Relaxed structures: PtN2

A uniaxial stress strained PtN2 along [001]. Positive strain is tensile. The atoms and the rest of the lattice relaxed, so that the only stress is the imposed one.

PtN2 (Pa-3), relaxed in optB86b-vdW (VASP):
{"group": "Pa-3", "cell": {"a": 4.836}, "sites": [["N", "8c", 0.0852, 0.5852, 0.9148], ["Pt", "4a", 0, 0, 0]]}

PtN2 (Pa-3), -1.5% uniaxial strain along [001], relaxed in r2SCAN (our DFT code):
{"group": "Pbca", "cell": {"a": 4.748, "b": 4.829, "c": 4.829}, "sites": [["N", "8c", 0.0846, 0.5854, 0.9146], ["Pt", "4a", 0, 0, 0]]}

PtN2 (Pa-3), -1.5% uniaxial strain along [001], relaxed in PBEsol (our DFT code):
{"group": "Pbca", "cell": {"a": 4.727, "b": 4.808, "c": 4.808}, "sites": [["N", "8c", 0.0847, 0.5857, 0.9144], ["Pt", "4a", 0, 0, 0]]}

PtN2 (Pa-3), -0.75% uniaxial strain along [001], relaxed in r2SCAN (our DFT code):
{"group": "Pbca", "cell": {"a": 4.784, "b": 4.825, "c": 4.825}, "sites": [["N", "8c", 0.0848, 0.5851, 0.9149], ["Pt", "4a", 0, 0, 0]]}

PtN2 (Pa-3), -0.75% uniaxial strain along [001], relaxed in PBEsol (our DFT code):
{"group": "Pbca", "cell": {"a": 4.763, "b": 4.803, "c": 4.803}, "sites": [["N", "8c", 0.0849, 0.5854, 0.9147], ["Pt", "4a", 0, 0, 0]]}

PtN2 (Pa-3), +0.75% uniaxial strain along [001], relaxed in r2SCAN (our DFT code):
{"group": "Pbca", "cell": {"a": 4.816, "b": 4.817, "c": 4.857}, "sites": [["N", "8c", 0.0846, 0.5846, 0.9151], ["Pt", "4a", 0, 0, 0]]}

PtN2 (Pa-3), +0.75% uniaxial strain along [001], relaxed in PBEsol (our DFT code):
{"group": "Pbca", "cell": {"a": 4.795, "b": 4.795, "c": 4.835}, "sites": [["N", "8c", 0.0848, 0.5849, 0.9149], ["Pt", "4a", 0, 0, 0]]}

PtN2 (Pa-3), +1.5% uniaxial strain along [001], relaxed in r2SCAN (our DFT code):
{"group": "Pbca", "cell": {"a": 4.813, "b": 4.813, "c": 4.893}, "sites": [["N", "8c", 0.0843, 0.5844, 0.9152], ["Pt", "4a", 0, 0, 0]]}

PtN2 (Pa-3), +1.5% uniaxial strain along [001], relaxed in optB86b-vdW (VASP):
{"group": "Pbca", "cell": {"a": 4.828, "b": 4.828, "c": 4.908}, "sites": [["N", "8c", 0.0847, 0.5848, 0.9148], ["Pt", "4a", 0, 0, 0]]}

PtN2 (Pa-3), +1.5% uniaxial strain along [001], other dimensions held, relaxed in r2SCAN (our DFT code):
{"group": "Pbca", "cell": {"a": 4.82, "b": 4.82, "c": 4.893}, "sites": [["N", "8c", 0.0843, 0.5844, 0.9153], ["Pt", "4a", 0, 0, 0]]}
